Relaxed structures: Ir2P

In Ir2P, every P atom was replaced by B, N or Sb. Each began in the structure of Ir2P, and the atoms and the lattice relaxed within its symmetry.

Ir2B (Fm-3m), relaxed in PBEsol (our DFT code):
{"group": "Fm-3m", "cell": {"a": 5.283}, "sites": [["B", "4a", 0, 0, 0], ["Ir", "8c", 0.25, 0.25, 0.25]]}

Ir2B (Fm-3m), relaxed in r2SCAN (our DFT code):
{"group": "Fm-3m", "cell": {"a": 5.301}, "sites": [["B", "4a", 0, 0, 0], ["Ir", "8c", 0.25, 0.25, 0.25]]}

Ir2B (Fm-3m), relaxed in PBE (CP2K):
{"group": "Fm-3m", "cell": {"a": 5.326}, "sites": [["B", "4a", 0, 0, 0], ["Ir", "8c", 0.25, 0.25, 0.25]]}

Ir2N (Fm-3m), unstable to distortion according to a learned potential, relaxed in r2SCAN (our DFT code):
{"group": "Fm-3m", "cell": {"a": 5.333}, "sites": [["Ir", "8c", 0.25, 0.25, 0.25], ["N", "4a", 0, 0, 0]]}

Ir2N (Fm-3m), unstable to distortion according to a learned potential, relaxed in PBE (CP2K):
{"group": "Fm-3m", "cell": {"a": 5.364}, "sites": [["Ir", "8c", 0.25, 0.25, 0.25], ["N", "4a", 0, 0, 0]]}

Ir2Sb (Fm-3m), relaxed in PBE (VASP):
{"group": "Fm-3m", "cell": {"a": 6.069}, "sites": [["Ir", "8c", 0.25, 0.25, 0.25], ["Sb", "4a", 0, 0, 0]]}
